Relaxed structures: Ga3AlP2As2

In Ga3AlP2As2, one Al atom in 4 was replaced by Mg, Si or In. All runs used one cell of 32 atoms, in which the atoms and the lattice relaxed.

Ga3AlP2As2 (Amm2), relaxed in r2SCAN+D3(BJ)-ATM+SOC:
{"group": "Amm2", "cell": {"a": 3.922, "b": 7.836, "c": 11.083}, "sites": [["Al", "2b", 0.5, 0, 0.505], ["As", "4e", 0.5, 0.2493, 0.375], ["Ga", "2b", 0.5, 0, 0.0037], ["Ga", "4d", 0, 0.2498, 0.2458], ["P", "2a", 0, 0, 0.1246], ["P", "2a", 0, 0, 0.6251]]}

Ga3AlP2As2 (Amm2), relaxed in HSEsol+SOC:
{"group": "Amm2", "cell": {"a": 3.911, "b": 7.819, "c": 11.062}, "sites": [["Al", "2b", 0.5, 0, 0.5049], ["As", "4e", 0.5, 0.2495, 0.3749], ["Ga", "2b", 0.5, 0, 0.0037], ["Ga", "4d", 0, 0.2497, 0.2458], ["P", "2a", 0, 0, 0.1246], ["P", "2a", 0, 0, 0.6254]]}

Mg substituting for Al in Ga3AlP2As2 (Amm2), 1 in 4, relaxed in r2SCAN:
{"group": "Cmm2", "cell": {"a": 7.892, "b": 15.767, "c": 11.178}, "sites": [["Al", "2a", 0, 0, 0.4917], ["Al", "4e", 0, 0.2519, 0.995], ["As", "4e", 0, 0.1232, 0.6255], ["As", "4e", 0, 0.1269, 0.1213], ["As", "4e", 0, 0.372, 0.6301], ["As", "4e", 0, 0.3751, 0.1263], ["Ga", "2a", 0, 0, 0.9959], ["Ga", "2b", 0, 0.5, 0.9971], ["Ga", "4e", 0, 0.2496, 0.4986], ["Ga", "8f", 0.2466, 0.1247, 0.2538], ["Ga", "8f", 0.2495, 0.3739, 0.7554], ["Mg", "2b", 0, 0.5, 0.4926], ["P", "4c", 0.25, 0.25, 0.3756], ["P", "4c", 0.25, 0.25, 0.877], ["P", "4d", 0.2404, 0, 0.3684], ["P", "4d", 0.2497, 0.5, 0.8751]]}

Mg substituting for Al in Ga3AlP2As2 (Amm2), 1 in 4, relaxed in PBEsol:
{"group": "Cmm2", "cell": {"a": 7.879, "b": 15.73, "c": 11.161}, "sites": [["Al", "2a", 0, 0, 0.4915], ["Al", "4e", 0, 0.2522, 0.9947], ["As", "4e", 0, 0.1232, 0.6256], ["As", "4e", 0, 0.127, 0.1212], ["As", "4e", 0, 0.3724, 0.6302], ["As", "4e", 0, 0.3753, 0.1268], ["Ga", "2a", 0, 0, 0.9958], ["Ga", "2b", 0, 0.5, 0.997], ["Ga", "4e", 0, 0.2497, 0.4986], ["Ga", "8f", 0.2463, 0.125, 0.2539], ["Ga", "8f", 0.2497, 0.374, 0.7557], ["Mg", "2b", 0, 0.5, 0.4917], ["P", "4c", 0.25, 0.25, 0.3758], ["P", "4c", 0.25, 0.25, 0.8767], ["P", "4d", 0.2404, 0, 0.368], ["P", "4d", 0.2497, 0.5, 0.8753]]}

Mg substituting for Al in Ga3AlP2As2 (Amm2), 1 in 4, relaxed in r2SCAN+D3(BJ)-ATM+SOC:
{"group": "Cmm2", "cell": {"a": 7.863, "b": 15.713, "c": 11.133}, "sites": [["Al", "2a", 0, 0, 0.4918], ["Al", "4e", 0, 0.252, 0.9949], ["As", "4e", 0, 0.1231, 0.6254], ["As", "4e", 0, 0.1269, 0.1214], ["As", "4e", 0, 0.3721, 0.6299], ["As", "4e", 0, 0.3751, 0.1264], ["Ga", "2a", 0, 0, 0.996], ["Ga", "2b", 0, 0.5, 0.9971], ["Ga", "4e", 0, 0.2496, 0.4987], ["Ga", "8f", 0.2466, 0.1248, 0.2539], ["Ga", "8f", 0.2496, 0.3739, 0.7554], ["Mg", "2b", 0, 0.5, 0.4926], ["P", "4c", 0.25, 0.25, 0.3756], ["P", "4c", 0.25, 0.25, 0.8769], ["P", "4d", 0.2405, 0, 0.3684], ["P", "4d", 0.2497, 0.5, 0.8751]]}

Mg substituting for Al in Ga3AlP2As2 (Amm2), 1 in 4, relaxed in HSE06:
{"group": "Cmm2", "cell": {"a": 7.91, "b": 15.736, "c": 11.246}, "sites": [["Al", "2a", 0, 0, 0.4907], ["Al", "4e", 0, 0.252, 0.9948], ["As", "4e", 0, 0.1231, 0.6257], ["As", "4e", 0, 0.127, 0.1217], ["As", "4e", 0, 0.3719, 0.6308], ["As", "4e", 0, 0.3751, 0.1267], ["Ga", "2a", 0, 0, 0.9956], ["Ga", "2b", 0, 0.5, 0.9966], ["Ga", "4e", 0, 0.2498, 0.4975], ["Ga", "8f", 0.2465, 0.1247, 0.2534], ["Ga", "8f", 0.2498, 0.3738, 0.7553], ["Mg", "2b", 0, 0.5, 0.492], ["P", "4c", 0.25, 0.25, 0.3756], ["P", "4c", 0.25, 0.25, 0.8777], ["P", "4d", 0.2406, 0, 0.3691], ["P", "4d", 0.2499, 0.5, 0.8755]]}

Si substituting for Al in Ga3AlP2As2 (Amm2), 1 in 4, relaxed in r2SCAN:
{"group": "Cmm2", "cell": {"a": 7.936, "b": 15.644, "c": 11.03}, "sites": [["Al", "2a", 0, 0, 0.4952], ["Al", "4e", 0, 0.2489, 0.9941], ["As", "4e", 0, 0.1242, 0.1278], ["As", "4e", 0, 0.1258, 0.6252], ["As", "4e", 0, 0.3743, 0.1257], ["As", "4e", 0, 0.3792, 0.6212], ["Ga", "2a", 0, 0, 0.996], ["Ga", "2b", 0, 0.5, 0.9962], ["Ga", "4e", 0, 0.2507, 0.4934], ["Ga", "8f", 0.2487, 0.3753, 0.2554], ["Ga", "8f", 0.2491, 0.1236, 0.7534], ["P", "4c", 0.25, 0.25, 0.3758], ["P", "4c", 0.25, 0.25, 0.8736], ["P", "4d", 0.2483, 0.5, 0.3809], ["P", "4d", 0.2499, 0, 0.8766], ["Si", "2b", 0, 0.5, 0.489]]}

Si substituting for Al in Ga3AlP2As2 (Amm2), 1 in 4, relaxed in PBEsol:
{"group": "Cmm2", "cell": {"a": 7.925, "b": 15.627, "c": 11.02}, "sites": [["Al", "2a", 0, 0, 0.4953], ["Al", "4e", 0, 0.2484, 0.9939], ["As", "4e", 0, 0.1239, 0.1284], ["As", "4e", 0, 0.126, 0.6253], ["As", "4e", 0, 0.3742, 0.1251], ["As", "4e", 0, 0.3788, 0.6216], ["Ga", "2a", 0, 0, 0.9957], ["Ga", "2b", 0, 0.5, 0.9956], ["Ga", "4e", 0, 0.2506, 0.4929], ["Ga", "8f", 0.248, 0.3751, 0.2553], ["Ga", "8f", 0.249, 0.1234, 0.7537], ["P", "4c", 0.25, 0.25, 0.3758], ["P", "4c", 0.25, 0.25, 0.8732], ["P", "4d", 0.2463, 0.5, 0.3805], ["P", "4d", 0.2499, 0, 0.8768], ["Si", "2b", 0, 0.5, 0.4905]]}

Si substituting for Al in Ga3AlP2As2 (Amm2), 1 in 4, relaxed in r2SCAN+D3(BJ)-ATM+SOC:
{"group": "Cmm2", "cell": {"a": 7.907, "b": 15.586, "c": 10.986}, "sites": [["Al", "2a", 0, 0, 0.4954], ["Al", "4e", 0, 0.2488, 0.9941], ["As", "4e", 0, 0.1242, 0.128], ["As", "4e", 0, 0.1258, 0.6253], ["As", "4e", 0, 0.3743, 0.1257], ["As", "4e", 0, 0.3792, 0.6212], ["Ga", "2a", 0, 0, 0.9959], ["Ga", "2b", 0, 0.5, 0.9962], ["Ga", "4e", 0, 0.2507, 0.4934], ["Ga", "8f", 0.2486, 0.3753, 0.2554], ["Ga", "8f", 0.2492, 0.1236, 0.7533], ["P", "4c", 0.25, 0.25, 0.3758], ["P", "4c", 0.25, 0.25, 0.8735], ["P", "4d", 0.2481, 0.5, 0.3809], ["P", "4d", 0.25, 0, 0.8766], ["Si", "2b", 0, 0.5, 0.4889]]}

Si substituting for Al in Ga3AlP2As2 (Amm2), 1 in 4, relaxed in HSE06:
{"group": "Cmm2", "cell": {"a": 7.913, "b": 15.71, "c": 11.094}, "sites": [["Al", "2a", 0, 0, 0.496], ["Al", "4e", 0, 0.2486, 0.9944], ["As", "4e", 0, 0.1242, 0.1276], ["As", "4e", 0, 0.1257, 0.6247], ["As", "4e", 0, 0.3741, 0.1245], ["As", "4e", 0, 0.3787, 0.6213], ["Ga", "2a", 0, 0, 0.9961], ["Ga", "2b", 0, 0.5, 0.9958], ["Ga", "4e", 0, 0.2504, 0.4931], ["Ga", "8f", 0.2481, 0.375, 0.2552], ["Ga", "8f", 0.2487, 0.1236, 0.754], ["P", "4c", 0.25, 0.25, 0.3751], ["P", "4c", 0.25, 0.25, 0.8738], ["P", "4d", 0.2453, 0.5, 0.3804], ["P", "4d", 0.2499, 0, 0.8762], ["Si", "2b", 0, 0.5, 0.4926]]}

In substituting for Al in Ga3AlP2As2 (Amm2), 1 in 4, relaxed in r2SCAN:
{"group": "Cmm2", "cell": {"a": 7.909, "b": 15.8, "c": 11.18}, "sites": [["Al", "2a", 0, 0, 0.4943], ["Al", "4e", 0, 0.2516, 0.9953], ["As", "4e", 0, 0.1235, 0.6251], ["As", "4e", 0, 0.1265, 0.122], ["As", "4e", 0, 0.3683, 0.6324], ["As", "4e", 0, 0.3752, 0.1258], ["Ga", "2a", 0, 0, 0.9958], ["Ga", "2b", 0, 0.5, 0.9966], ["Ga", "4e", 0, 0.2482, 0.4962], ["Ga", "8f", 0.2476, 0.1259, 0.2519], ["Ga", "8f", 0.2477, 0.1258, 0.7563], ["In", "2b", 0, 0.5, 0.4961], ["P", "4c", 0.25, 0.25, 0.3751], ["P", "4c", 0.25, 0.25, 0.8772], ["P", "4d", 0.2382, 0, 0.3675], ["P", "4d", 0.2498, 0.5, 0.8755]]}

In substituting for Al in Ga3AlP2As2 (Amm2), 1 in 4, relaxed in PBEsol:
{"group": "Cmm2", "cell": {"a": 7.896, "b": 15.768, "c": 11.158}, "sites": [["Al", "2a", 0, 0, 0.4941], ["Al", "4e", 0, 0.2517, 0.9951], ["As", "4e", 0, 0.1236, 0.6251], ["As", "4e", 0, 0.1265, 0.122], ["As", "4e", 0, 0.3683, 0.6324], ["As", "4e", 0, 0.3753, 0.126], ["Ga", "2a", 0, 0, 0.9956], ["Ga", "2b", 0, 0.5, 0.9964], ["Ga", "4e", 0, 0.2482, 0.4959], ["Ga", "8f", 0.2476, 0.126, 0.2521], ["Ga", "8f", 0.2476, 0.1257, 0.7564], ["In", "2b", 0, 0.5, 0.496], ["P", "4c", 0.25, 0.25, 0.3752], ["P", "4c", 0.25, 0.25, 0.8769], ["P", "4d", 0.2387, 0, 0.3675], ["P", "4d", 0.2498, 0.5, 0.8755]]}

In substituting for Al in Ga3AlP2As2 (Amm2), 1 in 4, relaxed in r2SCAN+D3(BJ)-ATM+SOC:
{"group": "Cmm2", "cell": {"a": 7.881, "b": 15.741, "c": 11.14}, "sites": [["Al", "2a", 0, 0, 0.4943], ["Al", "4e", 0, 0.2517, 0.9953], ["As", "4e", 0, 0.1235, 0.6251], ["As", "4e", 0, 0.1266, 0.1219], ["As", "4e", 0, 0.3682, 0.6324], ["As", "4e", 0, 0.3752, 0.1259], ["Ga", "2a", 0, 0, 0.9958], ["Ga", "2b", 0, 0.5, 0.9966], ["Ga", "4e", 0, 0.2482, 0.4961], ["Ga", "8f", 0.2476, 0.1259, 0.252], ["Ga", "8f", 0.2476, 0.1258, 0.7563], ["In", "2b", 0, 0.5, 0.4961], ["P", "4c", 0.25, 0.25, 0.3751], ["P", "4c", 0.25, 0.25, 0.8772], ["P", "4d", 0.2382, 0, 0.3675], ["P", "4d", 0.2498, 0.5, 0.8755]]}

In substituting for Al in Ga3AlP2As2 (Amm2), 1 in 4, relaxed in HSE06:
{"group": "Cmm2", "cell": {"a": 7.92, "b": 15.831, "c": 11.208}, "sites": [["Al", "2a", 0, 0, 0.4942], ["Al", "4e", 0, 0.2516, 0.9953], ["As", "4e", 0, 0.1234, 0.625], ["As", "4e", 0, 0.1266, 0.1219], ["As", "4e", 0, 0.3685, 0.6321], ["As", "4e", 0, 0.3751, 0.1257], ["Ga", "2a", 0, 0, 0.9957], ["Ga", "2b", 0, 0.5, 0.9965], ["Ga", "4e", 0, 0.2482, 0.4961], ["Ga", "8f", 0.2476, 0.1259, 0.252], ["Ga", "8f", 0.2477, 0.1258, 0.7563], ["In", "2b", 0, 0.5, 0.4961], ["P", "4c", 0.25, 0.25, 0.3751], ["P", "4c", 0.25, 0.25, 0.8774], ["P", "4d", 0.2384, 0, 0.3679], ["P", "4d", 0.2498, 0.5, 0.8754]]}

In substituting for Al in Ga3AlP2As2 (Amm2), 1 in 4, relaxed in HSEsol+SOC:
{"group": "Cmm2", "cell": {"a": 7.857, "b": 15.701, "c": 11.115}, "sites": [["Al", "2a", 0, 0, 0.4945], ["Al", "4e", 0, 0.2516, 0.9954], ["As", "4e", 0, 0.1237, 0.6252], ["As", "4e", 0, 0.1264, 0.1222], ["As", "4e", 0, 0.3685, 0.6321], ["As", "4e", 0, 0.3753, 0.126], ["Ga", "2a", 0, 0, 0.9958], ["Ga", "2b", 0, 0.5, 0.9965], ["Ga", "4e", 0, 0.2483, 0.4961], ["Ga", "8f", 0.2477, 0.126, 0.2521], ["Ga", "8f", 0.2477, 0.1257, 0.7562], ["In", "2b", 0, 0.5, 0.4961], ["P", "4c", 0.25, 0.25, 0.3752], ["P", "4c", 0.25, 0.25, 0.8768], ["P", "4d", 0.2389, 0, 0.3677], ["P", "4d", 0.2498, 0.5, 0.8755]]}
